WGeTi (I4mm)

WGeTi was derived from WGeSi (I4mm; itself made from WSi2 by substitution) by replacing Si by Ti.

Method
We optimised the atoms and lattice with plane-wave PBEsol, keeping the symmetry. For comparison we relaxed it with the machine-learned potential SevenNet-l3i5.

Computing times, on virtual CPUs of a shared Intel Xeon (Granite Rapids) server
Method | k-points | One run
PBEsol | 12×12×12 | 38 s on 1 CPU
r2SCAN | 12×12×12 | 1.7 min on 2 CPUs
SevenNet-l3i5 | n/a | under 1 s on 1 CPU
One run is the wall time to compute the 3-atom cell from scratch, at fixed geometry with those k-points, plus any analysis of its bands, orbitals and charges, which differs between methods.

The plasma energy is the unscreened one, from the bands' slopes on the Fermi surface, which was sampled on a fine grid of its own, and not on the k-mesh. It is not the plasmon's energy, which is shifted by transitions between bands. Among metals that have been measured, Drude fits to optical data mostly come within 10% of such values for simple and noble metals. They are up to about 40% lower for transition metals and their compounds, and lower still for strongly correlated ones. The mean over directions is a root mean square. Spin-orbit coupling can matter with W: in tests on metals with 5d elements, it lowered the plasma energy by 5% typically and 17% at most. The resistivity is only the part that phonons cause in a perfect, ordered crystal, by the Boltzmann equation with harmonic phonons and no thermal expansion. In tests, half of 39 compounds measured 1.2 to 2 times PBEsol's, in part from their defects. A third measured more, carbides often several times as much, and a few somewhat less. Spin-orbit coupling is left out, and can matter with W: in tests with Ta, W, Re, Ir and Pt, leaving it out put the resistivity 4 to 36% low. The mean over directions is the inverse of the mean conductivity, and is near a polycrystal's value.

Structure
The crystal is tetragonal (I4mm). Its primitive cell in extended XYZ format, in Å:
3
Lattice="-3.296 0 0 0 3.296 0 1.648 -1.648 -4.1917" pbc="T T T"
Ti -1.648 1.648 -1.383
Ge 0 0 -2.817
W -1.648 1.648 -4.184

Properties
Property | PBEsol | SevenNet-l3i5
Formation energy (eV/atom) | −0.263 | −0.332
Volume per atom (Å³) | 15.18 | 15.64
Resistivity from phonons at 300 K (mean over directions), in μΩ cm | 41.7 | n/a
Drude plasma energy (mean over directions), in eV | 3.35 | n/a

It has no band gap in PBEsol, and the states at the Fermi level are mainly Ti d and W d.

Stability
At 0 K, PBEsol finds no imaginary vibration in a supercell of 81 atoms.